Relaxed structures: GeSSe

In GeSSe, every Ge atom was replaced by Si or Sn. Each began in the structure of GeSSe, and the atoms and the lattice relaxed within its symmetry.

SiSSe (P1), relaxed in PBEsol (GPAW):
12
Lattice="-2.8873 2.8316 -4.4485 2.7856 -2.8312 -4.3865 -5.6725 -5.6623 -0.0614" pbc="T T T"
Si -2.903 -1.506 -7.756
S -4.151 -2.883 -6.674
Se -1.548 -0.042 -6.634
Si -2.925 -4.27 -5.573
Si -2.935 1.397 -5.53
S -4.31 -5.474 -4.454
Se -7.144 -2.864 -4.518
S -4.302 0.108 -4.475
Se -1.465 -2.951 -4.411
Si -5.673 -4.198 -3.381
S -4.455 -2.816 -2.262
Se -1.395 0.023 -2.222

SnSSe (P1), relaxed in PBEsol (GPAW):
12
Lattice="-2.9195 2.8814 -5.2255 2.8442 -2.8812 -5.1694 -5.7645 -5.7633 -0.0565" pbc="T T T"
Sn -2.942 -1.5 -9.116
S -4.415 -2.957 -7.869
Se -1.332 -0.07 -7.768
Sn -2.935 -4.336 -6.544
Sn -2.942 1.435 -6.504
Se -7.249 -2.684 -5.279
S -4.371 -5.778 -5.242
Se -1.471 -2.756 -5.203
S -4.35 -0.075 -5.237
Sn -5.781 -4.283 -3.962
S -4.305 -2.909 -2.623
Se -1.628 -0.022 -2.642

SiSSe (P1), held on the lattice of GeSSe, relaxed in PBEsol (GPAW):
12
Lattice="-2.9032 2.8513 -4.6786 2.8087 -2.8509 -4.618 -5.7131 -5.7034 -0.0602" pbc="T T T"
Si -2.91 -1.516 -8.16
S -4.123 -2.904 -7.028
Se -1.598 -0.045 -6.973
Si -2.941 -4.298 -5.868
Si -2.949 1.407 -5.811
S -4.346 -5.453 -4.697
Se -1.46 -3.02 -4.657
Se -7.203 -2.926 -4.731
S -4.317 0.156 -4.691
Si -5.718 -4.228 -3.552
S -4.538 -2.848 -2.37
Se -1.356 0.011 -2.343
